Relaxed structures: Zr2Ni2P3

In Zr2Ni2P3, one Ni atom in 8 (site 1 of 2) was replaced by Fe or Pt. All runs used one cell of 28 atoms, in which the atoms and the lattice relaxed.

Zr2Ni2P3 (P-1), relaxed in r2SCAN+rVV10:
{"group": "P-1", "cell": {"a": 3.652, "b": 6.955, "c": 8.775, "alpha": 92.61, "beta": 102.01, "gamma": 105.22}, "sites": [["Ni", "2i", 0.0735, 0.9834, 0.1636], ["Ni", "2i", 0.2652, 0.7171, 0.8136], ["P", "2i", 0.0453, 0.4554, 0.6351], ["P", "2i", 0.1443, 0.2514, 0.0366], ["P", "2i", 0.3503, 0.0132, 0.6874], ["Zr", "2i", 0.3466, 0.244, 0.449], ["Zr", "2i", 0.3911, 0.6293, 0.153]]}

Fe substituting for Ni (site 1 of 2) in Zr2Ni2P3 (P-1), 1 in 8, relaxed in r2SCAN:
28
Lattice="6.7399 -1.8204 0.0374 0.0015 -7.2761 0.0004 -0.934 1.8196 -8.5928" pbc="T T T"
P 4.14 -3.636 -8.269
P 4.151 -0.002 -8.253
Zr 1.718 -3.63 -7.262
Zr 1.701 -0.01 -7.258
Fe -0.743 -5.453 -7.214
Ni -0.706 -1.821 -7.184
Ni 4.096 -5.457 -6.973
Ni 4.099 -1.819 -6.966
P -0.549 0.042 -5.955
P -0.546 -3.679 -5.946
P 2.487 -5.456 -5.453
P 2.472 -1.819 -5.457
Zr 4.569 -7.275 -4.685
Zr 4.57 -3.641 -4.693
Zr 1.252 -3.635 -3.86
Zr 1.234 -0.003 -3.863
P 3.339 -5.463 -3.092
P 3.344 -1.816 -3.089
P 6.357 -3.633 -2.656
P 6.36 -7.284 -2.641
Ni 1.714 -5.467 -1.588
Ni 1.713 -1.811 -1.591
Ni 6.503 -5.457 -1.364
Zr 4.089 -7.276 -1.289
Zr 4.09 -3.641 -1.298
Ni 6.528 -1.821 -1.325
P 1.665 -3.638 -0.297
P 1.655 -7.278 -0.247

Fe substituting for Ni (site 1 of 2) in Zr2Ni2P3 (P-1), 1 in 8, relaxed in PBEsol:
28
Lattice="6.6727 -1.8087 0.0065 0.0011 -7.2309 0.0002 -0.8857 1.808 -8.5131" pbc="T T T"
P 4.138 -3.614 -8.213
P 4.144 -0.002 -8.198
Zr 1.747 -3.609 -7.202
Zr 1.731 -0.009 -7.199
Fe -0.685 -5.419 -7.143
Ni -0.643 -1.811 -7.114
Ni 4.085 -5.421 -6.921
Ni 4.087 -1.809 -6.915
P -0.499 -3.656 -5.876
P -0.502 0.041 -5.885
P 2.472 -5.423 -5.399
P 2.464 -1.808 -5.4
Zr 4.542 -7.23 -4.677
Zr 4.549 -3.618 -4.684
Zr 1.255 -3.613 -3.82
Zr 1.243 -0.003 -3.823
P 3.33 -5.427 -3.1
P 3.335 -1.805 -3.098
P 6.294 -7.24 -2.658
P 6.293 -3.608 -2.669
Ni 1.706 -5.432 -1.588
Ni 1.706 -1.801 -1.591
Ni 6.423 -5.423 -1.388
Ni 6.447 -1.809 -1.352
Zr 4.04 -7.23 -1.302
Zr 4.043 -3.618 -1.31
P 1.642 -7.232 -0.258
P 1.648 -3.615 -0.305

Fe substituting for Ni (site 1 of 2) in Zr2Ni2P3 (P-1), 1 in 8, relaxed in r2SCAN+rVV10:
28
Lattice="6.7222 -1.8161 0.0324 0.0015 -7.2588 0.0003 -0.9253 1.8153 -8.57" pbc="T T T"
P 4.136 -3.627 -8.25
P 4.146 -0.002 -8.235
Fe -0.733 -5.44 -7.195
Zr 1.722 -3.621 -7.245
Ni -0.695 -1.817 -7.165
Zr 1.705 -0.01 -7.241
Ni 4.093 -5.444 -6.958
Ni 4.095 -1.815 -6.95
P -0.536 -3.67 -5.928
P -0.539 0.042 -5.936
P 2.483 -5.443 -5.439
P 2.47 -1.815 -5.442
Zr 4.56 -7.258 -4.679
Zr 4.563 -3.632 -4.687
Zr 1.234 -0.003 -3.852
Zr 1.251 -3.627 -3.848
P 3.333 -5.45 -3.089
P 3.338 -1.812 -3.086
P 6.339 -3.624 -2.656
P 6.341 -7.267 -2.641
Ni 1.708 -5.454 -1.586
Ni 1.708 -1.807 -1.589
Ni 6.484 -5.444 -1.365
Zr 4.076 -7.259 -1.289
Zr 4.078 -3.632 -1.298
Ni 6.508 -1.816 -1.327
P 1.659 -3.629 -0.299
P 1.65 -7.26 -0.249

Pt substituting for Ni (site 1 of 2) in Zr2Ni2P3 (P-1), 1 in 8, relaxed in r2SCAN:
28
Lattice="6.7725 -1.8361 0.0244 -0.0008 -7.3477 0 -0.9211 1.8368 -8.611" pbc="T T T"
P 4.174 -3.673 -8.284
P 4.093 -0.003 -8.326
Zr 1.724 -3.668 -7.289
Zr 1.704 -0.005 -7.291
Pt -0.65 -5.506 -7.18
Ni -0.672 -1.838 -7.204
Ni 4.077 -5.504 -6.999
Ni 4.09 -1.845 -6.998
P -0.525 -3.583 -5.846
P -0.532 -0.089 -5.843
P 2.504 -5.517 -5.46
P 2.496 -1.83 -5.474
Zr 4.6 -7.35 -4.689
Zr 4.589 -3.672 -4.711
Zr 1.265 -3.662 -3.845
Zr 1.267 -0.011 -3.833
P 3.353 -5.509 -3.137
P 3.366 -1.839 -3.118
P 6.412 -7.344 -2.673
P 6.402 -3.677 -2.65
Ni 1.762 -5.489 -1.619
Ni 1.758 -1.857 -1.616
Ni 6.508 -5.515 -1.384
Ni 6.503 -1.832 -1.39
Zr 4.137 -7.337 -1.314
Zr 4.119 -3.684 -1.312
P 1.717 -7.345 -0.416
P 1.664 -3.674 -0.314

Pt substituting for Ni (site 1 of 2) in Zr2Ni2P3 (P-1), 1 in 8, relaxed in PBEsol:
28
Lattice="6.7096 -1.8243 -0.0059 -0.0006 -7.2997 0 -0.8744 1.8248 -8.5274" pbc="T T T"
P 4.089 -0.003 -8.264
P 4.172 -3.649 -8.221
Zr 1.753 -3.644 -7.225
Zr 1.733 -0.005 -7.224
Pt -0.597 -5.472 -7.115
Ni -0.616 -1.824 -7.137
Ni 4.074 -5.47 -6.944
Ni 4.085 -1.831 -6.942
P -0.485 -3.558 -5.782
P -0.49 -0.089 -5.775
P 2.483 -5.48 -5.409
P 2.482 -1.819 -5.415
Zr 4.571 -7.3 -4.681
Zr 4.559 -3.65 -4.701
Zr 1.277 -3.641 -3.803
Zr 1.282 -0.009 -3.789
P 3.352 -5.473 -3.133
P 3.364 -1.827 -3.12
P 6.354 -7.296 -2.686
P 6.343 -3.653 -2.665
Ni 1.752 -5.451 -1.615
Ni 1.753 -1.847 -1.614
Ni 6.438 -5.479 -1.401
Ni 6.43 -1.821 -1.406
Zr 4.094 -7.287 -1.327
Zr 4.075 -3.662 -1.323
P 1.705 -7.298 -0.425
P 1.652 -3.65 -0.321

Pt substituting for Ni (site 1 of 2) in Zr2Ni2P3 (P-1), 1 in 8, relaxed in r2SCAN+rVV10:
28
Lattice="6.7551 -1.8317 0.0189 -0.0008 -7.3297 0 -0.9119 1.8323 -8.587" pbc="T T T"
P 4.171 -3.664 -8.263
P 4.088 -0.003 -8.306
Zr 1.728 -3.659 -7.271
Zr 1.708 -0.005 -7.271
Pt -0.64 -5.493 -7.163
Ni -0.661 -1.833 -7.185
Ni 4.075 -5.491 -6.982
Ni 4.088 -1.84 -6.98
P -0.516 -3.574 -5.829
P -0.523 -0.089 -5.824
P 2.493 -1.826 -5.459
P 2.499 -5.503 -5.446
Zr 4.591 -7.331 -4.684
Zr 4.58 -3.664 -4.704
Zr 1.266 -3.654 -3.833
Zr 1.268 -0.011 -3.82
P 3.348 -5.496 -3.132
P 3.362 -1.835 -3.114
P 6.395 -7.326 -2.673
P 6.384 -3.668 -2.65
Ni 1.756 -5.475 -1.616
Ni 1.754 -1.853 -1.613
Ni 6.489 -5.502 -1.385
Ni 6.485 -1.828 -1.389
Zr 4.127 -7.319 -1.314
Zr 4.107 -3.676 -1.313
P 1.714 -7.327 -0.419
P 1.659 -3.665 -0.315
